HfZr3O4S2Te2 (P1)

This crystal was derived from Zr2O2STe (P21; itself made from HfOS by substitution) by replacing 25% of the Zr by Hf in an ordered pattern.

Structure relaxed by LDA in the program VASP. Also run on that structure: r2SCAN (VASP). Relaxed separately: the machine-learned potential MACE-MPA-0.

Computing times, on virtual CPUs of a shared server
Method | k-points | One run
LDA (VASP) | 5×5×5 | 4.1 min on 2 CPUs
r2SCAN (VASP) | 5×5×5 | 4.4 min on 6 CPUs
MACE-MPA-0 | n/a | under 1 s on 1 CPU
One run is the wall time to compute the 12-atom cell from scratch, at fixed geometry with those k-points, plus any analysis of its bands, orbitals and charges, which differs between methods.

Spin-orbit coupling is left out of the properties listed below, though the crystal holds Te. The formation energy's elemental references include the S8 molecule. In LDA, the conduction edge lies off the points of symmetry and was only roughly located, which at times puts the electron mass 10% or more off.

Band gap (eV): LDA gives 1.38, r2SCAN gives 1.81
Formation energy (eV/atom): LDA gives −2.507, MACE-MPA-0 gives −2.284
Volume per atom (Å³): LDA gives 16.29, MACE-MPA-0 gives 16.82
Bulk modulus (GPa): MACE-MPA-0 gives 114
Harmonic-mean electron mass (m_e): LDA gives 0.894
Harmonic-mean hole mass (m_e): LDA gives 0.62

In LDA the gap is indirect; the conduction edge is mainly Zr d.

At 0 K, MACE-MPA-0 finds no imaginary vibration at the zone centre.

Triclinic, P1 (No. 1), with a = 5.781 Å, b = 5.816 Å, c = 5.818 Å, α = 88.0°, β = 89.9°, γ = 89.9°
O (0.593, 0.339, 0.911), (0.397, 0.862, 0.608), (0.100, 0.664, 0.086), (0.897, 0.135, 0.395)
S (0.091, 0.166, 0.916), (0.591, 0.833, 0.083)
Hf (0.341, 0.587, 0.842)
Zr (0.178, 0.921, 0.314), (0.841, 0.416, 0.157), (0.678, 0.079, 0.686)
Te (0.897, 0.638, 0.603), (0.396, 0.362, 0.399)

Hf has 3 O at 2.05 to 2.09, 1 S at 2.50 and 2 Te at 2.93 to 2.95 Å.